Relaxed structures: Pt9Pd2Sb

One point defect at a time was put into Pt9Pd2Sb: Pd vacancy; Pt vacancy (site 2 of 4); Pd-on-Pt antisite (site 4 of 4). The perfect cell has 24 atoms. Its lattice was held, and the atoms relaxed.

A neutral Pd vacancy in Pt9Pd2Sb (P4/mmm), 24-atom cell, relaxed in r2SCAN:
{"group": "I4mm", "cell": {"a": 5.655, "c": 23.428}, "sites": [["Pd", "2a", 0, 0, 0.3299], ["Pd", "2a", 0, 0, 0.6698], ["Pd", "2a", 0, 0, 0.8292], ["Pt", "4b", 0, 0.5, 0.001], ["Pt", "4b", 0, 0.5, 0.168], ["Pt", "4b", 0, 0.5, 0.3304], ["Pt", "8c", 0.2442, 0.2442, 0.2472], ["Pt", "8c", 0.2461, 0.2461, 0.0885], ["Pt", "8c", 0.2494, 0.2494, 0.9144], ["Sb", "2a", 0, 0, 0.0018], ["Sb", "2a", 0, 0, 0.5014]]}

A neutral Pd vacancy in Pt9Pd2Sb (P4/mmm), 24-atom cell, relaxed in PBEsol:
{"group": "I4mm", "cell": {"a": 5.611, "c": 23.399}, "sites": [["Pd", "2a", 0, 0, 0.3297], ["Pd", "2a", 0, 0, 0.6698], ["Pd", "2a", 0, 0, 0.8291], ["Pt", "4b", 0, 0.5, 0.0008], ["Pt", "4b", 0, 0.5, 0.1682], ["Pt", "4b", 0, 0.5, 0.3303], ["Pt", "8c", 0.2448, 0.2448, 0.2473], ["Pt", "8c", 0.2461, 0.2461, 0.0888], ["Pt", "8c", 0.2496, 0.2496, 0.914], ["Sb", "2a", 0, 0, 0.0016], ["Sb", "2a", 0, 0, 0.5017]]}

A neutral Pt vacancy (site 2 of 4) in Pt9Pd2Sb (P4/mmm), 24-atom cell, relaxed in r2SCAN:
{"group": "Fmmm", "cell": {"a": 7.998, "b": 7.998, "c": 23.428}, "sites": [["Pd", "16n", 0.24, 0, 0.0766], ["Pt", "4b", 0, 0, 0.5], ["Pt", "8c", 0, 0.25, 0.25], ["Pt", "8e", 0.25, 0.25, 0], ["Pt", "8i", 0, 0, 0.1629], ["Pt", "8i", 0, 0, 0.3348], ["Pt", "16j", 0.25, 0.25, 0.1624], ["Pt", "16m", 0, 0.2465, 0.4197], ["Sb", "8d", 0.25, 0, 0.25]]}

A neutral Pt vacancy (site 2 of 4) in Pt9Pd2Sb (P4/mmm), 24-atom cell, relaxed in PBEsol:
{"group": "Fmmm", "cell": {"a": 7.935, "b": 7.935, "c": 23.399}, "sites": [["Pd", "16n", 0.2412, 0, 0.0768], ["Pt", "4b", 0, 0, 0.5], ["Pt", "8c", 0, 0.25, 0.25], ["Pt", "8e", 0.25, 0.25, 0], ["Pt", "8i", 0, 0, 0.1625], ["Pt", "8i", 0, 0, 0.3355], ["Pt", "16j", 0.25, 0.25, 0.1621], ["Pt", "16m", 0, 0.2476, 0.4199], ["Sb", "8d", 0.25, 0, 0.25]]}

A neutral Pd-on-Pt antisite (site 4 of 4) in Pt9Pd2Sb (P4/mmm), 24-atom cell, relaxed in r2SCAN:
24
Lattice="-3.999 3.999 0 -3.999 -3.999 0 0 -3.999 11.7139" pbc="T T T"
Sb -3.999 -3.983 0.016
Sb -3.999 -0.016 0.016
Pd -3.999 -2 1.952
Pt -5.999 0 1.998
Pt -2 0 1.998
Pt -3.999 2 2.029
Pt -6.006 -2 3.932
Pt -1.992 -2 3.932
Pd -3.999 -3.981 3.95
Pd -3.999 -0.018 3.95
Pt -3.999 -5.999 5.867
Pt -3.999 -2 5.851
Pt -5.999 0 5.852
Pt -2 0 5.852
Pd -3.999 -4.002 7.757
Pt -6.003 -2 7.78
Pt -1.995 -2 7.78
Pd -3.999 0.003 7.757
Pt -3.999 -5.999 9.741
Pt -5.999 -3.999 9.724
Pt -2 -3.999 9.724
Pt -3.999 -2 9.685
Pt -5.947 -2 11.712
Pt -2.051 -2 11.712

A neutral Pd-on-Pt antisite (site 4 of 4) in Pt9Pd2Sb (P4/mmm), 24-atom cell, relaxed in PBEsol:
24
Lattice="-3.9674 3.9674 0 -3.9674 -3.9674 0 0 -3.9674 11.6994" pbc="T T T"
Sb -3.967 -3.946 0.018
Sb -3.967 -0.021 0.018
Pd -3.967 -1.984 1.964
Pt -5.951 0 2.005
Pt -1.984 0 2.005
Pt -3.967 1.984 2.031
Pt -5.956 -1.984 3.929
Pt -1.979 -1.984 3.929
Pd -3.967 -3.953 3.952
Pd -3.967 -0.015 3.952
Pt -3.967 -1.984 5.845
Pt -5.951 0 5.845
Pt -1.984 0 5.845
Pt -3.967 -5.951 5.856
Pd -3.967 -3.969 7.742
Pd -3.967 0.002 7.742
Pt -5.955 -1.984 7.767
Pt -1.98 -1.984 7.767
Pt -3.967 -5.951 9.714
Pt -5.951 -3.967 9.702
Pt -1.984 -3.967 9.702
Pt -3.967 -1.984 9.671
Pt -5.904 -1.984 11.696
Pt -2.03 -1.984 11.696
